Orthorhombic CsBrF2 from first principles

CsBrF2 was built from CsClF2 (P21/c) by replacing Cl by Br.

Structure relaxed by r2SCAN in our DFT code. Also run on that structure: the hybrid HSE06 (our DFT code). Relaxed separately: PBEsol (our DFT code).

Computing times, on virtual CPUs of a shared AMD EPYC server
Method | k-points | One run
r2SCAN (our DFT code) | 7×3×7 | 44 s on 1 CPU
PBEsol (our DFT code) | 7×3×7 | 26 s on 1 CPU
mTASK (VASP) | 7×3×7 | not given
r2SCAN+D3(BJ)-ATM (our DFT code) | 7×3×7 | 17 s on 1 CPU
DSH (VASP) | 4×2×4 | not given
HSE06 (our DFT code) | 4×2×4 | 52 s on 1 CPU
HSE06+BSE (VASP) | 7×3×7 | not given
One run is the wall time to compute the 8-atom cell from scratch, at fixed geometry with those k-points, plus any analysis of its bands, orbitals and charges, which differs between methods. One run of DSH (VASP) leaves out the run for its permittivity. The time of a method with +BSE in its name includes its semilocal bands and screening, but not the run whose gap it borrows.

The formation energy's elemental references include the Br2 molecule.

{"space_group": "Pnnm (No. 58)", "abc_angstrom": [5.872, 7.7, 4.918], "angles": [90, 90, 90], "sites": [["F", "4g", 0.266, 0.3434, 0], ["Br", "2c", 0, 0.5, 0], ["Cs", "2a", 0, 0, 0]]}

At 0 K, r2SCAN finds no imaginary vibration at the zone centre, though r2SCAN+D3(BJ)-ATM in our DFT code finds a vibration that is very soft or unstable.

Property | Method and value
Band gap (eV) | r2SCAN gives 3.93, HSE06 gives 5.17, PBEsol gives 3.42
Formation energy (eV/atom) | r2SCAN gives −1.942, PBEsol gives −1.858
Volume per atom (Å³) | r2SCAN gives 27.79, PBEsol gives 27.35
Mean static permittivity | r2SCAN gives 5.2, PBEsol gives 6.0
Bulk modulus (GPa) | PBEsol gives 12
Harmonic-mean hole mass (m_e) | r2SCAN gives 3.10, PBEsol gives 2.87

In r2SCAN the gap is indirect; the valence edge is mainly Br p and F p; the conduction edge is mainly Br p and F p. The hybrid DSH in the program VASP disagrees on the band gap, giving 8.31 eV. Local-orbital LDA in the program CP2K disagrees on the volume per atom, giving 24.83 Å³. Excitons were added by the Bethe-Salpeter equation (HSE06+BSE, in VASP), on PBEsol bands moved rigidly to the gap of HSE06. In tests, such excitons' binding energies lay up to 35% above those of published calculations. The ions are held still. In a polar crystal their screening weakens the real binding, at times severalfold if it is well under 1 eV. HSE06's gap is often 1 to 3 eV too narrow in a wide-gap crystal, and about 1 eV in a thin film, which puts the excitons too low by as much, and an index up to 15% too high. In HSE06+BSE, the lowest direct exciton's binding energy is 3.85 eV and the lowest bright exciton's energy is 4.26 eV. The binding energy counts from the smallest direct gap, and that exciton is dark or weak.